W3TaS6Se2 (P3m1)

W3TaS6Se2 was built from W3MoS6Se2 (P3m1; itself made from WS2 by substitution) by replacing Mo by Ta.

Our DFT code relaxed the cell in rVV10, with our DFT code's soft PAW datasets, plane waves to 420 eV, Gaussian smearing of 0.1 eV.

Computing times, on virtual CPUs of a shared Intel Xeon (Granite Rapids) server
Method | k-points | One run
rVV10 (our DFT code) | 10×10×1 | 78 s on 1 CPU
r2SCAN (GPAW) | 10×10×1 | not given
One run is the wall time to compute the 12-atom cell from scratch, at fixed geometry with those k-points, plus any analysis of its bands, orbitals and charges, which differs between methods.

The formation energy's elemental references include the S8 molecule. The density of states is a broadened average over interpolated bands, and can be 20% or more from the value at the Fermi level itself. The geometry comes from the rVV10 functional, which tends to make lattice constants too large, by up to about 3%.

data_W3TaS6Se2
_symmetry_space_group_name_H-M 'P3m1'
_symmetry_Int_Tables_number 156
_cell_length_a 3.284
_cell_length_b 3.284
_cell_length_c 25.207
_cell_angle_alpha 90
_cell_angle_beta 90
_cell_angle_gamma 120
loop_
_atom_site_label
_atom_site_fract_x
_atom_site_fract_y
_atom_site_fract_z
S1 0.3333 0.6667 0.0623
S2 0 0 0.4438
S3 0.3333 0.6667 0.1863
S4 0 0 0.8079
S5 0.3333 0.6667 0.5636
S6 0.3333 0.6667 0.6874
Se1 0 0 0.3105
Se2 0 0 0.938
Ta1 0.3333 0.6667 0.3813
W1 0 0 0.1243
W2 0 0 0.6255
W3 0.3333 0.6667 0.8692

At 0 K, rVV10 finds no imaginary vibration at the zone centre.

Property | rVV10
Formation energy (eV/atom) | −0.832
Volume per atom (Å³) | 19.62
Bulk modulus (GPa) | 57
Density of states within 0.4 eV of E_F (states/eV per atom) | 0.19
Shear modulus (GPa) | 34
Highest phonon at Γ (cm⁻¹) | 402

It has no band gap in rVV10. The tight-binding model GFN1-xTB disagrees on the volume per atom, giving 17.35 Å³.